Relaxed structures: In2Ga2SSe3

In a sheet of In2Ga2SSe3, every In atom was replaced by Cu, Hg or Tl. Each began in the structure of In2Ga2SSe3, and the atoms and the in-plane lattice relaxed within its symmetry.

A sheet of In2Ga2SSe3, relaxed in PBE (GPAW):
8
Lattice="6.7506 0 0 0 3.8997 0 0 0 18.1521" pbc="T T F"
Se 0.005 0 6.494
Se 3.38 1.95 6.497
Ga 2.254 0 7.649
Ga 5.632 1.95 7.647
In 2.264 0 10.295
In 5.621 1.95 10.292
S 3.381 1.95 11.47
Se 0.003 0 11.668

A sheet of In2Ga2SSe3, relaxed in PBEsol (SIESTA):
8
Lattice="6.6852 0 0 0 3.8623 0 0 0 18.1521" pbc="T T F"
Se 0.006 0 6.494
Se 3.347 1.931 6.493
Ga 2.234 0 7.66
Ga 5.576 1.931 7.655
In 2.248 0 10.28
In 5.56 1.931 10.275
S 3.348 1.931 11.487
Se 0.003 0 11.668

A sheet of Cu2Ga2SSe3, unstable to distortion according to a learned potential, relaxed in PBE (GPAW):
8
Lattice="6.9975 0 0 0 3.7587 0 0 0 17.8147" pbc="T T F"
Se 0.727 0 7.032
Se 4.354 1.879 6.974
Ga 3.056 0 7.853
Ga 0.107 1.879 8.705
Cu 4.805 1.879 9.43
Cu 1.53 0 9.915
S 2.676 1.879 10.295
Se 6.11 0 10.463

A sheet of Cu2Ga2SSe3, unstable to distortion according to a learned potential, relaxed in PBEsol (SIESTA):
8
Lattice="6.8675 0 0 0 3.7196 0 0 0 17.8147" pbc="T T F"
Se 4.328 1.86 6.909
Se 0.763 0 7.061
Ga 3.095 0 7.921
Ga 0.066 1.86 8.692
Cu 4.635 1.86 9.4
Cu 1.499 0 9.864
S 2.598 1.86 10.36
Se 5.948 0 10.459

A sheet of Hg2Ga2SSe3, relaxed in PBE (GPAW):
8
Lattice="6.9895 0 0 0 4.0134 0 0 0 18.0262" pbc="T T F"
Se 0.011 0 6.53
Se 3.5 2.007 6.543
Ga 2.329 0 7.637
Ga 5.836 2.007 7.636
Hg 5.809 2.007 10.231
Hg 2.343 0 10.255
S 3.497 2.007 11.206
Se 0.012 0 11.45

A sheet of Hg2Ga2SSe3, relaxed in PBEsol (SIESTA):
8
Lattice="6.8414 0 0 0 3.9265 0 0 0 18.0262" pbc="T T F"
Se 0.013 0 6.502
Se 3.43 1.963 6.529
Ga 2.278 0 7.646
Ga 5.718 1.963 7.644
Hg 2.284 0 10.214
Hg 5.691 1.963 10.189
S 3.421 1.963 11.238
Se 0.009 0 11.525

A sheet of Tl2Ga2SSe3, relaxed in PBE (GPAW):
8
Lattice="6.8398 0 0 0 3.9517 0 0 0 18.201" pbc="T T F"
Se 0.005 0 6.509
Se 3.425 1.976 6.513
Ga 2.285 0 7.637
Ga 5.706 1.976 7.634
Tl 2.286 0 10.295
Tl 5.702 1.976 10.29
S 3.427 1.976 11.545
Se 0.001 0 11.743

A sheet of Tl2Ga2SSe3, relaxed in PBEsol (SIESTA):
8
Lattice="6.7654 0 0 0 3.9093 0 0 0 18.201" pbc="T T F"
Se 0.006 0 6.504
Se 3.387 1.955 6.506
Ga 2.261 0 7.649
Ga 5.644 1.955 7.642
Tl 2.266 0 10.281
Tl 5.635 1.955 10.273
S 3.389 1.955 11.562
Se 0.001 0 11.748

A sheet of Hg2Ga2SSe3, held on the lattice of In2Ga2SSe3, relaxed in PBE (GPAW):
8
Lattice="6.7499 0 0 0 3.9007 0 0 0 18.1521" pbc="T T F"
Se 0.016 0 6.492
Se 3.383 1.95 6.582
Ga 2.235 0 7.694
Ga 5.666 1.95 7.675
Hg 5.675 1.95 10.228
Hg 2.199 0 10.3
S 3.386 1.95 11.32
Se 6.73 0 11.722

A sheet of Hg2Ga2SSe3, held on the lattice of In2Ga2SSe3, relaxed in PBEsol (SIESTA):
8
Lattice="6.6845 0 0 0 3.8631 0 0 0 18.1521" pbc="T T F"
Se 0.019 0 6.474
Se 3.36 1.932 6.601
Ga 2.208 0 7.703
Ga 5.633 1.932 7.692
Hg 5.648 1.932 10.217
Hg 2.134 0 10.277
S 3.351 1.932 11.269
Se 6.651 0 11.779
